Tetragonal MoNiCu2 from first principles

The starting structure is a calculated one from the Alexandria database (agm003177846).

Method
r2SCAN: meta-GGA DFT (our DFT code), gave the structure
HSE06: hybrid DFT (our DFT code), relaxed for itself
PBEsol: plane-wave DFT (our DFT code), relaxed for itself

Computing times, on virtual CPUs of a shared Intel Xeon server
Method | k-points | One run
r2SCAN (our DFT code) | 14×14×5 | 87 s on 1 CPU
r2SCAN (VASP) | 14×14×5 | not given
PBEsol (our DFT code) | 14×14×5 | 71 s on 1 CPU
r2SCAN+rVV10 (our DFT code) | 14×14×5 | 58 s on 1 CPU
r2SCAN-L (VASP) | 14×14×5 | not given
HISS (our DFT code) | 11×11×4 | 1.8 min on 2 CPUs
HSE06 (our DFT code) | 11×11×4 | 3.2 min on 2 CPUs
RPA@r2SCAN (VASP) | n/a | not given
One run is the wall time to compute the 4-atom cell from scratch, at fixed geometry with those k-points, plus any analysis of its bands, orbitals and charges, which differs between methods. The RPA's time for a cell covers about twenty starts of its program, on the primitive cell and several k-meshes, which count as one run.

The properties listed below are for a state with no moment on Ni. HSE06 tends to make a metal's bands too wide and its moments too large, so a GGA is often nearer to measurement. The density of states is a broadened average over interpolated bands, and can be 20% or more from the value at the Fermi level itself.

Properties
Property | Method and value
Formation energy (eV/atom) | r2SCAN gives 0.082, HSE06 gives 0.158, PBEsol gives 0.048
Volume per atom (Å³) | r2SCAN gives 12.21, HSE06 gives 12.36, PBEsol gives 12.06
Bulk modulus (GPa) | HSE06 gives 182, PBEsol gives 208
Density of states at E_F (states/eV per atom) | r2SCAN gives 0.66, HSE06 gives 0.50, PBEsol gives 0.69
Shear modulus (GPa) | HSE06 gives 74, PBEsol gives 87
Debye temperature from elasticity (K) | HSE06 gives 403, PBEsol gives 435

It has no band gap in r2SCAN, and the states at the Fermi level are mainly Mo d and Ni d. It has none in HISS or HSE06 either. The force field EAM has no result, as it relaxes the crystal to another structure.

Stability
At 0 K, r2SCAN finds no imaginary vibration at the zone centre. In r2SCAN it is unstable against its elements. The RPA's numerical error is about 5 meV per atom in a crystal with a clear gap and 15 in one without, or at times three times that, so it doesn't resolve smaller differences. Its formation energies count from magnetic elements whose own energies can be 0.1 to 0.2 eV per atom off. In RPA@r2SCAN (VASP), at the r2SCAN geometry, this crystal's formation energy from the elements is 0.086 eV/atom.

Structure
The crystal is tetragonal, P4mm (No. 99), with a = 2.597 Å, c = 7.242 Å. Its sites are Ni 1b (1/2, 1/2, 0.255); Cu 1a (0, 0, 0.485), 1b (1/2, 1/2, 0.721); Mo 1a (0, 0, 0.000).